Relaxed structures: MnZnGa2

In MnZnGa2, one Mn atom in 8 was replaced by Mg, Fe or Re. All runs used one cell of 32 atoms, in which the atoms and the lattice relaxed.

MnZnGa2 (P4/mmm), spin-polarized, relaxed in PBEsol:
{"group": "P4/mmm", "cell": {"a": 3.861, "c": 3.724}, "sites": [["Ga", "2e", 0, 0.5, 0.5], ["Mn", "1a", 0, 0, 0], ["Zn", "1c", 0.5, 0.5, 0]]}

MnZnGa2 (P4/mmm), spin-polarized, relaxed in HSEsol:
{"group": "P4/mmm", "cell": {"a": 3.937, "c": 3.866}, "sites": [["Ga", "2e", 0, 0.5, 0.5], ["Mn", "1a", 0, 0, 0], ["Zn", "1c", 0.5, 0.5, 0]]}

Mg substituting for Mn in MnZnGa2 (P4/mmm), 1 in 8, spin-polarized, relaxed in PBEsol:
{"group": "I4/mmm", "cell": {"a": 7.758, "c": 15.107}, "sites": [["Ga", "16n", 0, 0.2494, 0.3748], ["Ga", "16n", 0, 0.2556, 0.1279], ["Mg", "2a", 0, 0, 0], ["Mn", "2b", 0, 0, 0.5], ["Mn", "4c", 0, 0.5, 0], ["Mn", "4d", 0, 0.5, 0.25], ["Mn", "4e", 0, 0, 0.2485], ["Zn", "8f", 0.25, 0.25, 0.25], ["Zn", "8h", 0.2461, 0.2461, 0.5]]}

Mg substituting for Mn in MnZnGa2 (P4/mmm), 1 in 8, spin-polarized, relaxed in HSE06:
{"group": "I4/mmm", "cell": {"a": 8.029, "c": 15.819}, "sites": [["Ga", "16n", 0, 0.2501, 0.375], ["Ga", "16n", 0, 0.2528, 0.1265], ["Mg", "2a", 0, 0, 0], ["Mn", "2b", 0, 0, 0.5], ["Mn", "4c", 0, 0.5, 0], ["Mn", "4d", 0, 0.5, 0.25], ["Mn", "4e", 0, 0, 0.2494], ["Zn", "8f", 0.25, 0.25, 0.25], ["Zn", "8h", 0.248, 0.248, 0.5]]}

Mg substituting for Mn in MnZnGa2 (P4/mmm), 1 in 8, spin-polarized, relaxed in HSEsol:
{"group": "I4/mmm", "cell": {"a": 7.907, "c": 15.572}, "sites": [["Ga", "16n", 0, 0.2499, 0.375], ["Ga", "16n", 0, 0.253, 0.1266], ["Mg", "2a", 0, 0, 0], ["Mn", "2b", 0, 0, 0.5], ["Mn", "4c", 0, 0.5, 0], ["Mn", "4d", 0, 0.5, 0.25], ["Mn", "4e", 0, 0, 0.2494], ["Zn", "8f", 0.25, 0.25, 0.25], ["Zn", "8h", 0.2476, 0.2476, 0.5]]}

Fe substituting for Mn in MnZnGa2 (P4/mmm), 1 in 8, spin-polarized, relaxed in PBEsol:
{"group": "I4/mmm", "cell": {"a": 7.7, "c": 14.918}, "sites": [["Fe", "2a", 0, 0, 0], ["Ga", "16n", 0, 0.2482, 0.125], ["Ga", "16n", 0, 0.2511, 0.3758], ["Mn", "2b", 0, 0, 0.5], ["Mn", "4c", 0, 0.5, 0], ["Mn", "4d", 0, 0.5, 0.25], ["Mn", "4e", 0, 0, 0.2524], ["Zn", "8f", 0.25, 0.25, 0.25], ["Zn", "8h", 0.2482, 0.2482, 0]]}

Fe substituting for Mn in MnZnGa2 (P4/mmm), 1 in 8, spin-polarized, relaxed in HSE06:
{"group": "I4/mmm", "cell": {"a": 7.964, "c": 15.74}, "sites": [["Fe", "2a", 0, 0, 0], ["Ga", "16n", 0, 0.2479, 0.1254], ["Ga", "16n", 0, 0.2514, 0.3759], ["Mn", "2b", 0, 0, 0.5], ["Mn", "4c", 0, 0.5, 0], ["Mn", "4d", 0, 0.5, 0.25], ["Mn", "4e", 0, 0, 0.2525], ["Zn", "8f", 0.25, 0.25, 0.25], ["Zn", "8h", 0.2458, 0.2458, 0]]}

Fe substituting for Mn in MnZnGa2 (P4/mmm), 1 in 8, spin-polarized, relaxed in HSEsol:
{"group": "I4/mmm", "cell": {"a": 7.842, "c": 15.491}, "sites": [["Fe", "2a", 0, 0, 0], ["Ga", "16n", 0, 0.2478, 0.1254], ["Ga", "16n", 0, 0.2514, 0.376], ["Mn", "2b", 0, 0, 0.5], ["Mn", "4c", 0, 0.5, 0], ["Mn", "4d", 0, 0.5, 0.25], ["Mn", "4e", 0, 0, 0.2527], ["Zn", "8f", 0.25, 0.25, 0.25], ["Zn", "8h", 0.246, 0.246, 0]]}

Re substituting for Mn in MnZnGa2 (P4/mmm), 1 in 8, spin-polarized, relaxed in PBEsol:
{"group": "I4/mmm", "cell": {"a": 7.725, "c": 14.936}, "sites": [["Ga", "16n", 0, 0.2496, 0.3755], ["Ga", "16n", 0, 0.2515, 0.1264], ["Mn", "2b", 0, 0, 0.5], ["Mn", "4c", 0, 0.5, 0], ["Mn", "4d", 0, 0.5, 0.25], ["Mn", "4e", 0, 0, 0.2502], ["Re", "2a", 0, 0, 0], ["Zn", "8f", 0.25, 0.25, 0.25], ["Zn", "8h", 0.2485, 0.2485, 0.5]]}

Re substituting for Mn in MnZnGa2 (P4/mmm), 1 in 8, spin-polarized, relaxed in HSE06:
{"group": "I4/mmm", "cell": {"a": 7.942, "c": 15.697}, "sites": [["Ga", "16n", 0, 0.2458, 0.1247], ["Ga", "16n", 0, 0.2523, 0.3771], ["Mn", "2b", 0, 0, 0.5], ["Mn", "4c", 0, 0.5, 0], ["Mn", "4d", 0, 0.5, 0.25], ["Mn", "4e", 0, 0, 0.2542], ["Re", "2a", 0, 0, 0], ["Zn", "8f", 0.25, 0.25, 0.25], ["Zn", "8h", 0.2476, 0.2476, 0]]}

Re substituting for Mn in MnZnGa2 (P4/mmm), 1 in 8, spin-polarized, relaxed in HSEsol:
{"group": "I4/mmm", "cell": {"a": 7.826, "c": 15.473}, "sites": [["Ga", "16n", 0, 0.2467, 0.1249], ["Ga", "16n", 0, 0.2518, 0.3769], ["Mn", "2b", 0, 0, 0.5], ["Mn", "4c", 0, 0.5, 0], ["Mn", "4d", 0, 0.5, 0.25], ["Mn", "4e", 0, 0, 0.2535], ["Re", "2a", 0, 0, 0], ["Zn", "8f", 0.25, 0.25, 0.25], ["Zn", "8h", 0.2483, 0.2483, 0]]}
